Relaxed structures: YSF

Films of YSF with (100) faces were cut to different thicknesses. Each has the bulk's composition, and bare surfaces. The in-plane lattice was held at the bulk's, and all atoms relaxed.

The (100) surface of YSF (P4/nmm), 3.7 Å film, relaxed in HSE06:
6
Lattice="3.7689 0 0 0 6.818 0 0 0 14.8679" pbc="T T F"
S 1.884 3.894 5.937
F 0 0.571 6.721
Y 0 5.067 7.37
Y 1.884 1.751 7.498
F 1.884 6.247 8.147
S 0 2.924 8.931

The (100) surface of YSF (P4/nmm), 3.7 Å film, relaxed in PBEsol:
6
Lattice="3.7358 0 0 0 6.7721 0 0 0 14.8679" pbc="T T F"
S 1.868 3.868 5.943
F 0 0.566 6.709
Y 0 5.035 7.381
Y 1.868 1.737 7.487
F 1.868 6.206 8.159
S 0 2.904 8.925

The (100) surface of YSF (P4/nmm), 3.7 Å film, relaxed in r2SCAN:
6
Lattice="3.7772 0 0 0 6.8211 0 0 0 14.8679" pbc="T T F"
S 1.889 3.897 5.934
F 0 0.567 6.72
Y 0 5.074 7.37
Y 1.889 1.747 7.498
F 1.889 6.254 8.147
S 0 2.924 8.934

The (100) surface of YSF (P4/nmm), 9.3 Å film, relaxed in HSE06:
15
Lattice="3.7689 0 0 0 6.818 0 0 0 20.4717" pbc="T T F"
F 0 1.161 5.54
S 1.884 4.306 6.41
Y 1.884 1.716 6.529
F 1.884 6.638 8.202
Y 0 4.91 8.296
S 0 2.155 8.443
Y 1.884 1.19 10.236
S 1.884 4.151 10.236
F 0 6.546 10.236
S 0 2.155 12.029
Y 0 4.91 12.176
F 1.884 6.638 12.269
Y 1.884 1.716 13.942
S 1.884 4.306 14.061
F 0 1.161 14.932

The (100) surface of YSF (P4/nmm), 9.3 Å film, relaxed in PBEsol:
15
Lattice="3.7358 0 0 0 6.7721 0 0 0 20.4717" pbc="T T F"
F 0 1.139 5.568
S 1.868 4.278 6.439
Y 1.868 1.702 6.561
F 1.868 6.589 8.22
Y 0 4.895 8.315
S 0 2.151 8.464
Y 1.868 1.187 10.236
S 1.868 4.108 10.236
F 0 6.492 10.236
S 0 2.151 12.007
Y 0 4.895 12.157
F 1.868 6.589 12.252
Y 1.868 1.702 13.911
S 1.868 4.278 14.033
F 0 1.139 14.904

The (100) surface of YSF (P4/nmm), 9.3 Å film, relaxed in r2SCAN:
15
Lattice="3.7772 0 0 0 6.8211 0 0 0 20.4717" pbc="T T F"
F 0 1.158 5.526
S 1.889 4.317 6.396
Y 1.889 1.718 6.516
F 1.889 6.63 8.217
Y 0 4.927 8.294
S 0 2.146 8.433
Y 1.889 1.187 10.236
S 1.889 4.159 10.236
F 0 6.544 10.236
S 0 2.146 12.039
Y 0 4.927 12.177
F 1.889 6.63 12.254
Y 1.889 1.718 13.956
S 1.889 4.317 14.075
F 0 1.158 14.945

The (100) surface of YSF (P4/nmm), 14.9 Å film, relaxed in HSE06:
24
Lattice="3.7689 0 0 0 6.818 0 0 0 26.0755" pbc="T T F"
F 0 1.403 5.546
S 1.884 4.569 6.375
Y 1.884 1.97 6.528
F 1.884 0.104 8.141
Y 0 5.203 8.237
S 0 2.45 8.434
F 0 0.011 10.17
S 1.884 4.418 10.203
Y 1.884 1.53 10.252
F 1.884 0.004 12.093
S 0 2.422 12.109
Y 0 5.259 12.065
Y 1.884 1.559 14.011
S 1.884 4.396 13.966
F 0 6.814 13.982
Y 0 5.288 15.823
S 0 2.4 15.873
F 1.884 6.807 15.905
S 1.884 4.368 17.642
Y 1.884 1.615 17.838
F 0 6.714 17.935
Y 0 4.848 19.547
S 0 2.249 19.701
F 1.884 5.415 20.529

The (100) surface of YSF (P4/nmm), 14.9 Å film, relaxed in PBEsol:
24
Lattice="3.7358 0 0 0 6.7721 0 0 0 26.0755" pbc="T T F"
F 0 1.386 5.597
S 1.868 4.546 6.43
Y 1.868 1.962 6.583
F 1.868 0.103 8.194
Y 0 5.188 8.286
S 0 2.446 8.478
F 0 0.006 10.19
S 1.868 4.377 10.228
Y 1.868 1.517 10.273
F 1.868 0.002 12.103
S 0 2.415 12.116
Y 0 5.228 12.076
Y 1.868 1.544 13.999
S 1.868 4.357 13.959
F 0 6.77 13.972
S 0 2.395 15.848
Y 0 5.255 15.803
F 1.868 6.766 15.885
S 1.868 4.326 17.597
Y 1.868 1.584 17.789
F 0 6.669 17.882
Y 0 4.81 19.493
S 0 2.226 19.645
F 1.868 5.386 20.478

The (100) surface of YSF (P4/nmm), 14.9 Å film, relaxed in r2SCAN:
24
Lattice="3.7772 0 0 0 6.8211 0 0 0 26.0755" pbc="T T F"
F 0 1.399 5.531
S 1.889 4.585 6.357
Y 1.889 1.976 6.51
F 1.889 0.1 8.157
Y 0 5.223 8.233
S 0 2.446 8.418
F 0 0.01 10.167
Y 1.889 1.524 10.243
S 1.889 4.431 10.197
F 1.889 0.004 12.094
S 0 2.414 12.105
Y 0 5.268 12.065
Y 1.889 1.553 14.01
S 1.889 4.407 13.971
F 0 6.817 13.982
Y 0 5.297 15.833
S 0 2.39 15.879
F 1.889 6.811 15.908
S 1.889 4.375 17.658
Y 1.889 1.598 17.842
F 0 6.721 17.918
Y 0 4.845 19.565
S 0 2.236 19.718
F 1.889 5.422 20.545

The (100) surface of YSF (P4/nmm), 20.5 Å film, relaxed in HSE06:
33
Lattice="3.7689 0 0 0 6.818 0 0 0 31.6793" pbc="T T F"
F 0 1.287 5.516
S 1.884 4.45 6.354
Y 1.884 1.851 6.499
F 1.884 6.799 8.122
Y 0 5.078 8.221
S 0 2.325 8.406
F 0 6.702 10.144
Y 1.884 1.399 10.218
S 1.884 4.291 10.183
S 0 2.293 12.078
Y 0 5.129 12.054
F 1.884 6.694 12.067
Y 1.884 1.423 13.962
S 1.884 4.265 13.952
F 0 6.69 13.954
S 0 2.297 15.84
Y 0 5.134 15.84
F 1.884 6.691 15.84
Y 1.884 1.423 17.717
S 1.884 4.265 17.727
F 0 6.69 17.726
S 0 2.293 19.602
Y 0 5.129 19.626
F 1.884 6.694 19.613
Y 1.884 1.399 21.461
S 1.884 4.291 21.496
F 0 6.702 21.535
S 0 2.325 23.274
Y 0 5.078 23.459
F 1.884 6.799 23.558
Y 1.884 1.851 25.18
S 1.884 4.45 25.325
F 0 1.287 26.164

The (100) surface of YSF (P4/nmm), 20.5 Å film, relaxed in PBEsol:
33
Lattice="3.7358 0 0 0 6.7721 0 0 0 31.6793" pbc="T T F"
F 0 1.272 5.591
S 1.868 4.427 6.435
Y 1.868 1.844 6.579
F 1.868 6.752 8.199
Y 0 5.063 8.294
S 0 2.322 8.476
S 1.868 4.249 10.233
F 0 6.65 10.19
Y 1.868 1.387 10.265
S 0 2.285 12.111
Y 0 5.097 12.089
F 1.868 6.645 12.1
Y 1.868 1.406 13.978
S 1.868 4.223 13.969
F 0 6.641 13.969
S 0 2.289 15.84
Y 0 5.101 15.84
F 1.868 6.642 15.84
Y 1.868 1.406 17.701
S 1.868 4.223 17.71
F 0 6.641 17.71
S 0 2.285 19.569
Y 0 5.097 19.591
F 1.868 6.645 19.579
Y 1.868 1.387 21.414
S 1.868 4.249 21.446
F 0 6.65 21.489
S 0 2.322 23.203
Y 0 5.063 23.385
F 1.868 6.752 23.48
Y 1.868 1.844 25.1
S 1.868 4.427 25.245
F 0 1.272 26.089

The (100) surface of YSF (P4/nmm), 20.5 Å film, relaxed in r2SCAN:
33
Lattice="3.7772 0 0 0 6.8211 0 0 0 31.6793" pbc="T T F"
F 0 1.284 5.493
S 1.889 4.464 6.329
Y 1.889 1.856 6.475
F 1.889 6.796 8.131
Y 0 5.097 8.209
S 0 2.32 8.384
F 0 6.702 10.136
Y 1.889 1.393 10.204
S 1.889 4.302 10.17
Y 0 5.136 12.047
S 0 2.284 12.068
F 1.889 6.695 12.061
S 1.889 4.274 13.948
F 0 6.691 13.95
Y 1.889 1.416 13.957
S 0 2.287 15.84
Y 0 5.14 15.84
F 1.889 6.691 15.84
Y 1.889 1.416 17.722
S 1.889 4.274 17.731
F 0 6.691 17.73
S 0 2.284 19.611
Y 0 5.136 19.633
F 1.889 6.695 19.619
Y 1.889 1.393 21.476
S 1.889 4.302 21.509
F 0 6.702 21.544
S 0 2.32 23.296
Y 0 5.097 23.47
F 1.889 6.796 23.548
Y 1.889 1.856 25.204
S 1.889 4.464 25.35
F 0 1.284 26.186
